Sn3Ge5Te8 (Cm)

Sn3Ge5Te8 was derived from SnTe (Pnma) by replacing 62.5% of the Sn by Ge in an ordered pattern.

Structure relaxed by rev-vdW-DF2 in the program VASP. Also run on that structure: the hybrid HSE06 (VASP) and r2SCAN+rVV10 (VASP).

Computing times, on virtual CPUs of a shared AMD EPYC server
Method | k-points | One run
rev-vdW-DF2 (VASP) | 5×5×3 | 3.5 min on 16 CPUs
r2SCAN+rVV10 (VASP) | 5×5×3 | 7.5 min on 12 CPUs
MS1 (VASP) | 5×5×3 | 4.8 min on 12 CPUs
HSE06 (VASP) | 3×3×2 | 22 min on 16 CPUs
One run is the wall time to compute the 16-atom cell from scratch, at fixed geometry with those k-points, plus any analysis of its bands, orbitals and charges, which differs between methods.

Spin-orbit coupling is left out of the properties listed below, though the crystal holds Te.

Property | Method and value
Band gap (eV) | rev-vdW-DF2 gives 0.06, HSE06 gives 0.36, r2SCAN+rVV10 gives 0.14
Formation energy (eV/atom) | rev-vdW-DF2 gives −0.135
Volume per atom (Å³) | rev-vdW-DF2 gives 29.56

data_Sn3Ge5Te8
_symmetry_space_group_name_H-M 'Cm'
_symmetry_Int_Tables_number 8
_cell_length_a 9.209
_cell_length_b 8.604
_cell_length_c 11.936
_cell_angle_alpha 90
_cell_angle_beta 90.46
_cell_angle_gamma 90
loop_
_atom_site_label
_atom_site_fract_x
_atom_site_fract_y
_atom_site_fract_z
Ge1 0.4281 0.2501 0.8761
Ge2 0.8174 0 0.1299
Sn1 0.3348 0 0.1075
Sn2 0.662 0 0.6162
Sn3 0.1664 0 0.6096
Ge3 0.074 0.2499 0.3738
Te1 0.3879 0.2503 0.647
Te2 0.8722 0 0.3606
Te3 0.3747 0 0.3616
Te4 0.6325 0 0.8674
Te5 0.1275 0 0.8625
Te6 0.1161 0.255 0.1455

Sn has 3 Te at 3.00 to 3.05 Å; Ge has 3 Te at 2.76 to 2.86 Å.